Relaxed structures: TaNb2N3

In TaNb2N3, every Nb atom was replaced by V, Mo, Ru or W. Each began in the structure of TaNb2N3, and the atoms and the lattice relaxed within its symmetry.

TaNb2N3 (P-6m2), relaxed in LDA (GPAW):
{"group": "P-6m2", "cell": {"a": 2.908, "c": 8.509}, "sites": [["N", "1c", "1/3", "2/3", 0], ["N", "2h", "1/3", "2/3", 0.3339], ["Nb", "2i", "2/3", "1/3", 0.1664], ["Ta", "1f", "2/3", "1/3", 0.5]]}

TaV2N3 (P-6m2), relaxed in LDA (GPAW):
{"group": "P-6m2", "cell": {"a": 2.78, "c": 8.054}, "sites": [["N", "1c", "1/3", "2/3", 0], ["N", "2h", "1/3", "2/3", 0.3199], ["Ta", "1f", "2/3", "1/3", 0.5], ["V", "2i", "2/3", "1/3", 0.1598]]}

TaW2N3 (P-6m2), relaxed in LDA (GPAW):
{"group": "P-6m2", "cell": {"a": 2.855, "c": 8.511}, "sites": [["N", "1c", "1/3", "2/3", 0], ["N", "2h", "1/3", "2/3", 0.3306], ["Ta", "1f", "2/3", "1/3", 0.5], ["W", "2i", "2/3", "1/3", 0.165]]}

TaV2N3 (P-6m2), held on the lattice of TaNb2N3, relaxed in LDA (GPAW):
{"group": "P-6m2", "cell": {"a": 2.907, "c": 8.513}, "sites": [["N", "1c", "1/3", "2/3", 0], ["N", "2h", "1/3", "2/3", 0.3237], ["Ta", "1f", "2/3", "1/3", 0.5], ["V", "2i", "2/3", "1/3", 0.1605]]}
